Cu4Si2Te5S (Cm)

Cu4Si2Te5S was derived from Cu2GeS3 (Imm2) by replacing Ge by Si, then replacing 83.3% of the S by Te in an ordered pattern.

r2SCAN: meta-GGA DFT, gave the structure
HSE06: hybrid DFT, relaxed for itself
PBEsol: plane-wave DFT, relaxed for itself
PET-OMat-S: machine-learned potential, relaxed for itself

Computing times, on virtual CPUs of a shared Intel Xeon server
Method | k-points | One run
r2SCAN | 6×6×5 | 4.9 min on 2 CPUs
PBEsol | 6×6×5 | 3.3 min on 2 CPUs
HSE06 | 6×6×5 | 2.8 min on 12 CPUs
PET-OMat-S | n/a | under 1 s on 1 CPU
One run is the wall time to compute the 12-atom cell from scratch, at fixed geometry with those k-points, plus any analysis of its bands, orbitals and charges, which differs between methods.

The formation energy's elemental references include the S8 molecule. HSE06 tends to make a metal's bands too wide and its moments too large, so a GGA is often nearer to measurement. The density of states is a broadened average over interpolated bands, and can be 20% or more from the value at the Fermi level itself.

Property | r2SCAN | HSE06 | PBEsol | PET-OMat-S
Formation energy (eV/atom) | −0.136 | −0.201 | −0.078 | −0.102
Volume per atom (Å³) | 24.43 | 24.69 | 23.83 | 24.92
Bulk modulus (GPa) | n/a | n/a | n/a | 55
Density of states within 0.4 eV of E_F (states/eV per atom) | 0.25 | 0.12 | 0.27 | n/a

It has no band gap in r2SCAN, and the states at the Fermi level are mainly Te p and Cu d. It has none in HSE06 either.

At 0 K, r2SCAN finds no imaginary vibration at the zone centre. Its r2SCAN energy of mixing from Cu2SiS3 and Cu2SiTe3 in the Imm2 structure is +48 meV/atom.

The crystal is monoclinic (Cm). Its primitive cell in extended XYZ format, in Å:
12
Lattice="2.0793 6.166 2.86 -2.0793 6.166 -2.86 -4.156 0 5.7184" pbc="T T T"
Te -4.167 6.166 4.29
Te -4.136 10.295 4.235
Te -2.096 4.07 1.417
Te -4.136 2.037 4.235
Te -2.096 8.262 1.417
S 0.006 6.166 4.125
Cu -2.061 1.796 2.736
Cu -0.011 8.248 0.005
Cu -0.011 4.084 0.005
Cu -2.061 10.536 2.736
Si 1.935 6.166 2.826
Si -1.946 6.166 2.832